Relaxed structures: NaInS2

In NaInS2, a fraction x of the In atoms was replaced by Y. Every composition used one cell of 12 atoms with 3 of these sites, and the atoms and the lattice relaxed.

Na3YIn2S6 (C2/m), relaxed in r2SCAN (VASP):
{"group": "C2/m", "cell": {"a": 6.697, "b": 11.598, "c": 7.018, "beta": 108.57}, "sites": [["In", "4g", 0, 0.3332, 0], ["Na", "2d", 0, 0.5, 0.5], ["Na", "4h", 0, 0.1666, 0.5], ["S", "4i", 0.2317, 0.5, 0.2253], ["S", "8j", 0.2468, 0.1717, 0.2245], ["Y", "2a", 0, 0, 0]]}

Na3YIn2S6 (C2/m), relaxed in LDA (CP2K):
{"group": "C2/m", "cell": {"a": 6.593, "b": 11.423, "c": 6.926, "beta": 108.49}, "sites": [["In", "4g", 0, 0.3332, 0], ["Na", "2d", 0, 0.5, 0.5], ["Na", "4h", 0, 0.1666, 0.5], ["S", "4i", 0.2329, 0.5, 0.2257], ["S", "8j", 0.2464, 0.1711, 0.2251], ["Y", "2a", 0, 0, 0]]}
